Relaxed structures: InGa2Al2N5

The amount of C in InGa2Al2N5 was varied, by putting it in place of one N atom (site 5 of 5) in cells of 20 and 10 atoms. In each cell the atoms and the lattice relaxed.

C substituting for N (site 5 of 5) in InGa2Al2N5 (Cm), 10% C, spin-polarized, relaxed in PBEsol (Quantum ESPRESSO):
20
Lattice="-1.2355 3.2241 4.3709 1.2411 3.2279 -4.3721 -8.4201 1.6057 -0.0181" pbc="T T T"
In -0.947 4.836 -2.631
N -4.362 3.225 -2.403
Al -6.173 3.183 -1.786
N -1.388 3.224 -1.324
Al -3.214 3.223 -0.884
Al -3.183 6.452 -0.886
C -6.535 4.836 -0.731
Ga -8.34 1.604 0.001
Ga -8.368 4.825 -0.036
N -3.547 1.609 0.083
N -3.506 4.84 0.088
Ga -5.346 1.609 0.85
Ga -5.321 4.838 0.828
N -8.566 3.217 1.092
N -8.556 6.44 1.085
In -2.171 4.838 1.749
N -5.586 3.224 1.97
Al -7.403 3.256 2.584
N -2.581 3.224 3.057
N -7.756 4.832 3.624

C substituting for N (site 5 of 5) in InGa2Al2N5 (Cm), 20% C, relaxed in PBEsol (Quantum ESPRESSO):
10
Lattice="0 3.1504 0 -1.2842 0 4.5212 8.4648 -1.5752 -0.0578" pbc="T T T"
N 4.933 0 0.092
Ga 3.118 0 0.861
N -0.195 1.575 1.136
In 6.255 0 1.767
N 2.856 1.575 2.038
Al 1.028 1.575 2.567
N 5.795 1.575 3.119
Al 3.963 1.575 3.592
C 0.605 0 3.819
Ga -1.241 0 4.514
